Relaxed structures: HfNb2VC4

In HfNb2VC4, every V atom was replaced by Ti, Cr or Ta. Each began in the structure of HfNb2VC4, and the atoms and the lattice relaxed within its symmetry.

HfNb2VC4 (R3m), relaxed in r2SCAN (VASP):
{"group": "R3m", "cell": {"a": 3.147, "c": 30.654}, "sites": [["C", "3a", 0, 0, 0.1219], ["C", "3a", 0, 0, 0.3802], ["C", "3a", 0, 0, 0.6245], ["C", "3a", 0, 0, 0.8731], ["Hf", "3a", 0, 0, 0.003], ["Nb", "3a", 0, 0, 0.2487], ["Nb", "3a", 0, 0, 0.497], ["V", "3a", 0, 0, 0.7516]]}

HfNb2VC4 (R3m), relaxed in PBEsol (Quantum ESPRESSO):
{"group": "R3m", "cell": {"a": 3.125, "c": 30.444}, "sites": [["C", "3a", 0, 0, 0.127], ["C", "3a", 0, 0, 0.3757], ["C", "3a", 0, 0, 0.6193], ["C", "3a", 0, 0, 0.8783], ["Hf", "3a", 0, 0, 0.997], ["Nb", "3a", 0, 0, 0.503], ["Nb", "3a", 0, 0, 0.7514], ["V", "3a", 0, 0, 0.2483]]}

HfNb2TiC4 (R3m), relaxed in PBEsol (Quantum ESPRESSO):
{"group": "R3m", "cell": {"a": 3.151, "c": 30.813}, "sites": [["C", "3a", 0, 0, 0.1262], ["C", "3a", 0, 0, 0.3765], ["C", "3a", 0, 0, 0.6216], ["C", "3a", 0, 0, 0.8758], ["Hf", "3a", 0, 0, 0.9984], ["Nb", "3a", 0, 0, 0.5011], ["Nb", "3a", 0, 0, 0.7514], ["Ti", "3a", 0, 0, 0.2488]]}

HfNb2CrC4 (R3m), spin-polarized, relaxed in PBEsol (Quantum ESPRESSO):
{"group": "R3m", "cell": {"a": 3.137, "c": 29.97}, "sites": [["C", "3a", 0, 0, 0.1277], ["C", "3a", 0, 0, 0.3752], ["C", "3a", 0, 0, 0.6178], ["C", "3a", 0, 0, 0.8795], ["Cr", "3a", 0, 0, 0.2485], ["Hf", "3a", 0, 0, 0.9958], ["Nb", "3a", 0, 0, 0.504], ["Nb", "3a", 0, 0, 0.7515]]}

HfNb2TaC4 (R3m), held on the lattice of HfNb2VC4, relaxed in r2SCAN (VASP):
{"group": "R3m", "cell": {"a": 3.147, "c": 30.65}, "sites": [["C", "3a", 0, 0, 0.1251], ["C", "3a", 0, 0, 0.377], ["C", "3a", 0, 0, 0.6235], ["C", "3a", 0, 0, 0.8744], ["Hf", "3a", 0, 0, 0.9999], ["Nb", "3a", 0, 0, 0.2486], ["Nb", "3a", 0, 0, 0.5002], ["Ta", "3a", 0, 0, 0.7514]]}

HfNb2TaC4 (R3m), held on the lattice of HfNb2VC4, relaxed in PBEsol (Quantum ESPRESSO):
{"group": "R3m", "cell": {"a": 3.125, "c": 30.445}, "sites": [["C", "3a", 0, 0, 0.1256], ["C", "3a", 0, 0, 0.3768], ["C", "3a", 0, 0, 0.6229], ["C", "3a", 0, 0, 0.8748], ["Hf", "3a", 0, 0, 0.0001], ["Nb", "3a", 0, 0, 0.4998], ["Nb", "3a", 0, 0, 0.7514], ["Ta", "3a", 0, 0, 0.2486]]}
